Relaxed structures: BiSb5Se6Te3

Sheets with different numbers of layers were taken from layered BiSb5Se6Te3, stacked as in the bulk. Each sheet stands free in vacuum, and its atoms and in-plane lattice relaxed.

BiSb5Se6Te3 (Cm), relaxed in rVV10:
{"group": "Cm", "cell": {"a": 19.683, "b": 4.236, "c": 13.828, "beta": 127.78}, "sites": [["Bi", "2a", 0.0406, 0.5, 0.8645], ["Sb", "2a", 0.1262, 0, 0.4674], ["Sb", "2a", 0.2089, 0, 0.2012], ["Sb", "2a", 0.2931, 0.5, 0.8024], ["Sb", "2a", 0.3729, 0.5, 0.5312], ["Sb", "2a", 0.4597, 0, 0.1367], ["Se", "2a", 0.0516, 0, 0.7278], ["Se", "2a", 0.1131, 0.5, 0.5952], ["Se", "2a", 0.2252, 0.5, 0.0769], ["Se", "2a", 0.2788, 0, 0.9296], ["Se", "2a", 0.3867, 0, 0.403], ["Se", "2a", 0.4468, 0.5, 0.2648], ["Te", "2a", 0.1653, 0.5, 0.3322], ["Te", "2a", 0.3324, 0, 0.6656], ["Te", "2a", 0.4989, 0.5, 0.0016]]}

A sheet of BiSb5Se6Te3 (Cm), 1 layer, relaxed in r2SCAN+D3(BJ):
15
Lattice="10.9015 0.0027 0 -0.7764 4.0377 0 0 0 20.2977" pbc="T T F"
Se 7.671 3.568 6.546
Se 4.67 0.898 6.603
Se 0.896 2.266 6.574
Sb 2.381 0.458 8.086
Bi 9.343 1.796 8.077
Sb 5.447 3.141 8.101
Te 0.013 0.002 10.192
Te 6.992 1.344 10.175
Te 3.11 2.691 10.201
Sb 4.658 0.896 12.241
Sb 7.788 3.591 12.237
Sb 0.785 2.244 12.262
Se 2.325 0.447 13.746
Se 9.338 1.796 13.73
Se 5.458 3.143 13.724

A sheet of BiSb5Se6Te3 (Cm), 1 layer, relaxed in rVV10:
15
Lattice="11.1176 0.0012 0 -0.7923 4.1207 0 0 0 20.2977" pbc="T T F"
Se 4.765 0.916 6.532
Se 0.9 2.31 6.503
Se 7.838 3.644 6.473
Sb 2.424 0.466 8.042
Bi 9.53 1.832 8.027
Sb 5.557 3.205 8.053
Te 0.012 0.002 10.189
Te 7.133 1.372 10.174
Te 3.173 2.747 10.197
Sb 4.748 0.913 12.293
Sb 0.795 2.289 12.308
Sb 7.939 3.663 12.283
Se 2.374 0.457 13.818
Se 9.524 1.831 13.802
Se 5.564 3.206 13.799

A sheet of BiSb5Se6Te3 (Cm), 2 layers, relaxed in r2SCAN+D3(BJ):
30
Lattice="10.9206 0.0028 0 -0.7777 4.0445 0 0 0 30.0635" pbc="T T F"
Se 4.668 0.898 6.546
Se 0.886 2.267 6.511
Se 7.674 3.573 6.486
Sb 2.368 0.455 8.016
Bi 9.344 1.797 8.01
Sb 5.443 3.144 8.038
Te 0.002 0 10.127
Te 7.001 1.346 10.106
Te 3.102 2.693 10.128
Sb 4.652 0.895 12.152
Sb 0.777 2.246 12.182
Sb 7.788 3.594 12.171
Se 5.447 3.144 13.64
Se 2.337 0.449 13.66
Se 9.342 1.796 13.669
Se 0.11 0.021 16.418
Se 6.92 1.331 16.392
Se 3.127 2.698 16.443
Sb 4.691 0.902 17.945
Sb 0.84 2.259 17.932
Bi 7.816 3.6 17.92
Te 2.341 0.45 20.03
Te 9.383 1.804 20.032
Te 5.45 3.145 20.01
Sb 0.026 0.005 22.093
Sb 7.041 1.354 22.066
Sb 3.125 2.698 22.078
Se 4.69 0.902 23.551
Se 0.781 2.247 23.574
Se 7.803 3.597 23.553

A sheet of BiSb5Se6Te3 (Cm), 2 layers, relaxed in rVV10:
30
Lattice="11.165 0.0014 0 -0.7956 4.1379 0 0 0 30.0635" pbc="T T F"
Se 4.782 0.919 6.516
Se 0.9 2.318 6.481
Se 7.867 3.658 6.454
Sb 2.423 0.466 8.007
Bi 9.562 1.839 7.995
Sb 5.573 3.217 8.026
Te 7.171 1.379 10.141
Te 0.008 0.001 10.16
Te 3.179 2.757 10.16
Sb 4.762 0.916 12.232
Sb 0.797 2.299 12.259
Sb 7.967 3.677 12.25
Se 2.398 0.461 13.772
Se 9.561 1.838 13.783
Se 5.571 3.217 13.754
Se 0.085 0.016 16.307
Se 7.093 1.364 16.283
Se 3.193 2.759 16.328
Bi 7.984 3.681 17.849
Sb 4.791 0.921 17.862
Sb 0.846 2.308 17.853
Te 2.385 0.459 19.988
Te 9.587 1.843 19.997
Te 5.563 3.215 19.972
Sb 0.016 0.003 22.105
Sb 7.188 1.382 22.077
Sb 3.185 2.758 22.093
Se 4.787 0.92 23.583
Se 0.797 2.299 23.606
Se 7.97 3.678 23.583
